Computed properties of Rh5Ru (P4/mmm)

Rh5Ru was derived from Rh5Pt (P4/mmm) by replacing Pt by Ru.

How was it computed?
r2SCAN: meta-GGA DFT (our DFT code), gave the structure
PBEsol: plane-wave DFT (our DFT code), relaxed for itself

Computing times, on virtual CPUs of a shared Intel Xeon server
Method | k-points | One run
r2SCAN (our DFT code) | 13×13×3 | 64 s on 1 CPU
PBEsol (our DFT code) | 13×13×3 | 41 s on 1 CPU
MS-PBEl (VASP) | 13×13×3 | not given
rSCAN (VASP) | 13×13×3 | not given
HSE06 (our DFT code) | 11×11×3 | 89 s on 4 CPUs
HSE12s+SOC (our DFT code) | 11×11×3 | 3.8 min on 16 CPUs
One run is the wall time to compute the 6-atom cell from scratch, at fixed geometry with those k-points, plus any analysis of its bands, orbitals and charges, which differs between methods.

The plasma energy is the unscreened one, from the bands' slopes on the Fermi surface, which was sampled on a fine grid of its own, and not on the k-mesh. It is not the plasmon's energy, which is shifted by transitions between bands. Among metals that have been measured, Drude fits to optical data mostly come within 10% of such values for simple and noble metals. They are up to about 40% lower for transition metals and their compounds, and lower still for strongly correlated ones. The mean over directions is a root mean square. The resistivity is only the part that phonons cause in a perfect, ordered crystal, by the Boltzmann equation with harmonic phonons and no thermal expansion. In tests, half of 74 compounds measured 1.1 to 2 times r2SCAN's value, or 1.2 to 2.1 times PBEsol's, in part from their defects. A quarter measured more, carbides often several times as much, and a few about a third less than was computed. The mean over directions is the inverse of the mean conductivity, and is near a polycrystal's value.

What does the calculation predict?
Property | r2SCAN | PBEsol
Formation energy (eV/atom) | 0.006 | 0.005
Volume per atom (Å³) | 13.68 | 13.47
Resistivity from phonons at 300 K (mean over directions), in μΩ cm | 7.83 | 7.01
Drude plasma energy (mean over directions), in eV | 8.31 | 8.37

It has no band gap in r2SCAN, and the states at the Fermi level are mainly Rh d. It has none in HSE06 or HSE12s+SOC either.

What is known of its stability?
At 0 K, r2SCAN finds no imaginary vibration in a supercell of 300 atoms.

Where are the atoms?
The crystal is tetragonal (P4/mmm). Its primitive cell in extended XYZ format, in Å:
6
Lattice="2.6816 0 0 0 2.6816 0 0 0 11.4151" pbc="T T T"
Rh 0 0 0
Rh 0 0 3.842
Rh 0 0 7.573
Rh 1.341 1.341 1.892
Rh 1.341 1.341 9.523
Ru 1.341 1.341 5.708